Relaxed structures: TaWTi2C4

In TaWTi2C4, every Ta atom was replaced by Nb or Hf. Each began in the structure of TaWTi2C4, and the atoms and the lattice relaxed within its symmetry.

TaWTi2C4 (R3m), relaxed in vdW-DF3-opt1 (Quantum ESPRESSO):
{"group": "R3m", "cell": {"a": 3.081, "c": 30.201}, "sites": [["C", "3a", 0, 0, 0.1245], ["C", "3a", 0, 0, 0.3759], ["C", "3a", 0, 0, 0.6261], ["C", "3a", 0, 0, 0.8736], ["Ta", "3a", 0, 0, 0.2493], ["Ti", "3a", 0, 0, 0.4986], ["Ti", "3a", 0, 0, 0.7507], ["W", "3a", 0, 0, 0.0013]]}

TaWTi2C4 (R3m), relaxed in r2SCAN+SOC (our DFT code):
{"group": "R3m", "cell": {"a": 3.09, "c": 30.286}, "sites": [["C", "3a", 0, 0, 0.1259], ["C", "3a", 0, 0, 0.3739], ["C", "3a", 0, 0, 0.6246], ["C", "3a", 0, 0, 0.8755], ["Ta", "3a", 0, 0, 0.7504], ["Ti", "3a", 0, 0, 0.2494], ["Ti", "3a", 0, 0, 0.5014], ["W", "3a", 0, 0, 0.999]]}

TaWTi2C4 (R3m), relaxed in HSE03 (our DFT code):
{"group": "R3m", "cell": {"a": 3.079, "c": 30.128}, "sites": [["C", "3a", 0, 0, 0.1245], ["C", "3a", 0, 0, 0.3757], ["C", "3a", 0, 0, 0.6262], ["C", "3a", 0, 0, 0.8737], ["Ta", "3a", 0, 0, 0.2497], ["Ti", "3a", 0, 0, 0.4985], ["Ti", "3a", 0, 0, 0.7505], ["W", "3a", 0, 0, 0.0011]]}

TaWTi2C4 (R3m), relaxed in HSE06 (our DFT code):
{"group": "R3m", "cell": {"a": 3.078, "c": 30.107}, "sites": [["C", "3a", 0, 0, 0.1245], ["C", "3a", 0, 0, 0.3758], ["C", "3a", 0, 0, 0.6262], ["C", "3a", 0, 0, 0.8737], ["Ta", "3a", 0, 0, 0.2498], ["Ti", "3a", 0, 0, 0.4985], ["Ti", "3a", 0, 0, 0.7504], ["W", "3a", 0, 0, 0.001]]}

NbWTi2C4 (R3m), relaxed in PBEsol (our DFT code):
{"group": "R3m", "cell": {"a": 3.071, "c": 30.132}, "sites": [["C", "3a", 0, 0, 0.1244], ["C", "3a", 0, 0, 0.3758], ["C", "3a", 0, 0, 0.6267], ["C", "3a", 0, 0, 0.8731], ["Nb", "3a", 0, 0, 0.2494], ["Ti", "3a", 0, 0, 0.4986], ["Ti", "3a", 0, 0, 0.7507], ["W", "3a", 0, 0, 0.0012]]}

NbWTi2C4 (R3m), relaxed in HSE06 (our DFT code):
{"group": "R3m", "cell": {"a": 3.075, "c": 30.146}, "sites": [["C", "3a", 0, 0, 0.1244], ["C", "3a", 0, 0, 0.3758], ["C", "3a", 0, 0, 0.6267], ["C", "3a", 0, 0, 0.8733], ["Nb", "3a", 0, 0, 0.2498], ["Ti", "3a", 0, 0, 0.4987], ["Ti", "3a", 0, 0, 0.7505], ["W", "3a", 0, 0, 0.0008]]}

HfWTi2C4 (R3m), relaxed in PBEsol (our DFT code):
{"group": "R3m", "cell": {"a": 3.099, "c": 30.374}, "sites": [["C", "3a", 0, 0, 0.124], ["C", "3a", 0, 0, 0.3763], ["C", "3a", 0, 0, 0.6286], ["C", "3a", 0, 0, 0.8716], ["Hf", "3a", 0, 0, 0.2491], ["Ti", "3a", 0, 0, 0.4974], ["Ti", "3a", 0, 0, 0.7504], ["W", "3a", 0, 0, 0.0027]]}

HfWTi2C4 (R3m), relaxed in vdW-DF3-opt1 (Quantum ESPRESSO):
{"group": "R3m", "cell": {"a": 3.108, "c": 30.461}, "sites": [["C", "3a", 0, 0, 0.1283], ["C", "3a", 0, 0, 0.3715], ["C", "3a", 0, 0, 0.6236], ["C", "3a", 0, 0, 0.876], ["Hf", "3a", 0, 0, 0.751], ["Ti", "3a", 0, 0, 0.2497], ["Ti", "3a", 0, 0, 0.5026], ["W", "3a", 0, 0, 0.9973]]}

HfWTi2C4 (R3m), relaxed in r2SCAN+SOC (our DFT code):
{"group": "R3m", "cell": {"a": 3.119, "c": 30.568}, "sites": [["C", "3a", 0, 0, 0.124], ["C", "3a", 0, 0, 0.376], ["C", "3a", 0, 0, 0.6286], ["C", "3a", 0, 0, 0.872], ["Hf", "3a", 0, 0, 0.2492], ["Ti", "3a", 0, 0, 0.4974], ["Ti", "3a", 0, 0, 0.7502], ["W", "3a", 0, 0, 0.0026]]}

HfWTi2C4 (R3m), relaxed in HSE03 (our DFT code):
{"group": "R3m", "cell": {"a": 3.108, "c": 30.473}, "sites": [["C", "3a", 0, 0, 0.1284], ["C", "3a", 0, 0, 0.3712], ["C", "3a", 0, 0, 0.6236], ["C", "3a", 0, 0, 0.8761], ["Hf", "3a", 0, 0, 0.7507], ["Ti", "3a", 0, 0, 0.2499], ["Ti", "3a", 0, 0, 0.5027], ["W", "3a", 0, 0, 0.9973]]}

HfWTi2C4 (R3m), relaxed in HSE06 (our DFT code):
{"group": "R3m", "cell": {"a": 3.106, "c": 30.456}, "sites": [["C", "3a", 0, 0, 0.1284], ["C", "3a", 0, 0, 0.3712], ["C", "3a", 0, 0, 0.6236], ["C", "3a", 0, 0, 0.8761], ["Hf", "3a", 0, 0, 0.7507], ["Ti", "3a", 0, 0, 0.25], ["Ti", "3a", 0, 0, 0.5027], ["W", "3a", 0, 0, 0.9973]]}

HfWTi2C4 (R3m), held on the lattice of TaWTi2C4, relaxed in r2SCAN (our DFT code):
{"group": "R3m", "cell": {"a": 3.09, "c": 30.29}, "sites": [["C", "3a", 0, 0, 0.124], ["C", "3a", 0, 0, 0.3763], ["C", "3a", 0, 0, 0.6285], ["C", "3a", 0, 0, 0.8718], ["Hf", "3a", 0, 0, 0.2491], ["Ti", "3a", 0, 0, 0.4974], ["Ti", "3a", 0, 0, 0.7503], ["W", "3a", 0, 0, 0.0026]]}

HfWTi2C4 (R3m), held on the lattice of TaWTi2C4, relaxed in PBEsol (our DFT code):
{"group": "R3m", "cell": {"a": 3.072, "c": 30.1}, "sites": [["C", "3a", 0, 0, 0.124], ["C", "3a", 0, 0, 0.3766], ["C", "3a", 0, 0, 0.6285], ["C", "3a", 0, 0, 0.8714], ["Hf", "3a", 0, 0, 0.249], ["Ti", "3a", 0, 0, 0.4973], ["Ti", "3a", 0, 0, 0.7504], ["W", "3a", 0, 0, 0.0028]]}

HfWTi2C4 (R3m), held on the lattice of TaWTi2C4, relaxed in HSE06 (our DFT code):
{"group": "R3m", "cell": {"a": 3.077, "c": 30.111}, "sites": [["C", "3a", 0, 0, 0.124], ["C", "3a", 0, 0, 0.3767], ["C", "3a", 0, 0, 0.6287], ["C", "3a", 0, 0, 0.8713], ["Hf", "3a", 0, 0, 0.2492], ["Ti", "3a", 0, 0, 0.4972], ["Ti", "3a", 0, 0, 0.7501], ["W", "3a", 0, 0, 0.0028]]}
